Relaxed structures: MgO

One point defect at a time was put into MgO: O vacancy; Mg vacancy. The perfect cell has 32 atoms. Its lattice was held, and the atoms relaxed.

MgO (Fm-3m), relaxed in PBEsol (SIESTA):
{"group": "Fm-3m", "cell": {"a": 4.24}, "sites": [["Mg", "4a", 0, 0, 0], ["O", "4b", 0, 0, 0.5]]}

A neutral O vacancy in MgO (Fm-3m), 32-atom cell, relaxed in r2SCAN (VASP):
{"group": "Im-3m", "cell": {"a": 8.39}, "sites": [["Mg", "8c", 0.25, 0.25, 0.25], ["Mg", "12d", 0, 0.25, 0.5], ["Mg", "12e", 0, 0, 0.2514], ["O", "6b", 0, 0, 0.5], ["O", "24h", 0, 0.2507, 0.2507]]}

A neutral O vacancy in MgO (Fm-3m), 32-atom cell, relaxed in r2SCAN+D4 (VASP):
{"group": "Im-3m", "cell": {"a": 8.369}, "sites": [["Mg", "8c", 0.25, 0.25, 0.25], ["Mg", "12d", 0, 0.25, 0.5], ["Mg", "12e", 0, 0, 0.2513], ["O", "6b", 0, 0, 0.5], ["O", "24h", 0, 0.2506, 0.2506]]}

A neutral O vacancy in MgO (Fm-3m), 32-atom cell, relaxed in PBEsol (SIESTA):
{"group": "Im-3m", "cell": {"a": 8.48}, "sites": [["Mg", "8c", 0.25, 0.25, 0.25], ["Mg", "12d", 0, 0.25, 0.5], ["Mg", "12e", 0, 0, 0.2513], ["O", "6b", 0, 0, 0.5], ["O", "24h", 0, 0.2507, 0.2507]]}

A neutral Mg vacancy in MgO (Fm-3m), 32-atom cell, spin-polarized, relaxed in r2SCAN (VASP):
{"group": "Im-3m", "cell": {"a": 8.39}, "sites": [["Mg", "6b", 0, 0, 0.5], ["Mg", "24h", 0, 0.2457, 0.2457], ["O", "8c", 0.25, 0.25, 0.25], ["O", "12d", 0, 0.25, 0.5], ["O", "12e", 0, 0, 0.2614]]}

A neutral Mg vacancy in MgO (Fm-3m), 32-atom cell, spin-polarized, relaxed in r2SCAN+D4 (VASP):
{"group": "Im-3m", "cell": {"a": 8.369}, "sites": [["Mg", "6b", 0, 0, 0.5], ["Mg", "24h", 0, 0.2457, 0.2457], ["O", "8c", 0.25, 0.25, 0.25], ["O", "12d", 0, 0.25, 0.5], ["O", "12e", 0, 0, 0.2611]]}

A neutral Mg vacancy in MgO (Fm-3m), 32-atom cell, spin-polarized, relaxed in PBEsol (SIESTA):
{"group": "Im-3m", "cell": {"a": 8.48}, "sites": [["Mg", "6b", 0, 0, 0.5], ["Mg", "24h", 0, 0.2457, 0.2457], ["O", "8c", 0.25, 0.25, 0.25], ["O", "12d", 0, 0.25, 0.5], ["O", "12e", 0, 0, 0.262]]}
